Relaxed structures: Pd

The crystal structure of Pd was changed from I4/mmm to Cmcm, bcc or P63/mmc. The composition was held, and the atoms and the lattice relaxed within each structure's symmetry.

Pd (I4/mmm), unstable to distortion according to a learned potential, relaxed in r2SCAN (VASP):
{"group": "I4/mmm", "cell": {"a": 3.244, "c": 2.871}, "sites": [["Pd", "2a", 0, 0, 0]]}

Pd (I4/mmm), unstable to distortion according to a learned potential, relaxed in vdW-DF2 (SIESTA):
{"group": "I4/mmm", "cell": {"a": 3.357, "c": 3.061}, "sites": [["Pd", "2a", 0, 0, 0]]}

Pd (Cmcm), unstable to distortion according to a learned potential, relaxed in r2SCAN (VASP):
{"group": "Cmcm", "cell": {"a": 2.662, "b": 8.759, "c": 2.691}, "sites": [["Pd", "4c", 0, 0.1325, 0.75]]}

Pd (Cmcm), unstable to distortion according to a learned potential, relaxed in AM05 (VASP):
{"group": "Cmcm", "cell": {"a": 2.637, "b": 8.638, "c": 2.663}, "sites": [["Pd", "4c", 0, 0.1329, 0.75]]}

Pd (Cmcm), unstable to distortion according to a learned potential, relaxed in vdW-DF2 (SIESTA):
{"group": "Cmcm", "cell": {"a": 2.765, "b": 9.212, "c": 2.81}, "sites": [["Pd", "4c", 0, 0.1316, 0.75]]}

Pd (Im-3m), unstable to distortion according to a learned potential, relaxed in AM05 (VASP):
{"group": "Im-3m", "cell": {"a": 3.078}, "sites": [["Pd", "2a", 0, 0, 0]]}

Pd (Im-3m), unstable to distortion according to a learned potential, relaxed in vdW-DF2 (SIESTA):
{"group": "Im-3m", "cell": {"a": 3.257}, "sites": [["Pd", "2a", 0, 0, 0]]}

Pd (P63/mmc), relaxed in AM05 (VASP):
{"group": "P6_3/mmc", "cell": {"a": 2.728, "c": 9.002}, "sites": [["Pd", "2a", 0, 0, 0], ["Pd", "2c", "1/3", "2/3", 0.25]]}

Pd (P63/mmc), relaxed in vdW-DF2 (SIESTA):
{"group": "P6_3/mmc", "cell": {"a": 2.883, "c": 9.553}, "sites": [["Pd", "2a", 0, 0, 0], ["Pd", "2c", "1/3", "2/3", 0.25]]}
